Tetragonal Y2TiNbGe2 from first principles

Y2TiNbGe2 was derived from Sc2TiNbGe2 (P-4m2) by replacing Sc by Y.

Our DFT code relaxed the cell in r2SCAN, with our DFT code's soft PAW datasets, plane waves to 500 eV, Gaussian smearing of 0.1 eV. That geometry also served for the hybrid HSE06 (our DFT code).

Computing times, on virtual CPUs of a shared Intel Xeon server
Method | k-points | One run
r2SCAN (our DFT code) | 9×9×5 | 83 s on 2 CPUs
LAK (VASP) | 9×9×5 | not given
HSE06 (our DFT code) | 7×7×4 | 3.2 min on 6 CPUs
One run is the wall time to compute the 6-atom cell from scratch, at fixed geometry with those k-points, plus any analysis of its bands, orbitals and charges, which differs between methods.

The plasma energy is the unscreened one, from the bands' slopes on the Fermi surface, which was sampled on a fine grid of its own, and not on the k-mesh. It is not the plasmon's energy, which is shifted by transitions between bands. Among metals that have been measured, Drude fits to optical data mostly come within 10% of such values for simple and noble metals. They are up to about 40% lower for transition metals and their compounds, and lower still for strongly correlated ones. The mean over directions is a root mean square, and can be far from the value in any one direction: here the values in the basal plane and along c differ by a factor of up to 2.1. HSE06 tends to make a metal's bands too wide and its moments too large, so a GGA is often nearer to measurement. The spins were started parallel, and another order may lie lower.

data_Y2TiNbGe2
_symmetry_space_group_name_H-M 'P-4m2'
_symmetry_Int_Tables_number 115
_cell_length_a 4.023
_cell_length_b 4.023
_cell_length_c 7.812
_cell_angle_alpha 90
_cell_angle_beta 90
_cell_angle_gamma 90
loop_
_atom_site_label
_atom_site_fract_x
_atom_site_fract_y
_atom_site_fract_z
Y1 0 0.5 0.3471
Ti1 0 0 0
Ge1 0.5 0 0.2427
Nb1 0.5 0.5 0

Property | r2SCAN | HSE06
Formation energy (eV/atom) | −0.787 | n/a
Spin moment per atom (μB) | 0.13 | 0.07
Volume per atom (Å³) | 21.07 | n/a
Drude plasma energy (mean over directions), in eV | 2.74 | n/a

It has no band gap in r2SCAN. It has none in HSE06 either. In Quantum ESPRESSO, PBEsol converged to another spin state.

At 0 K, PBEsol in our DFT code finds no imaginary vibration at the zone centre.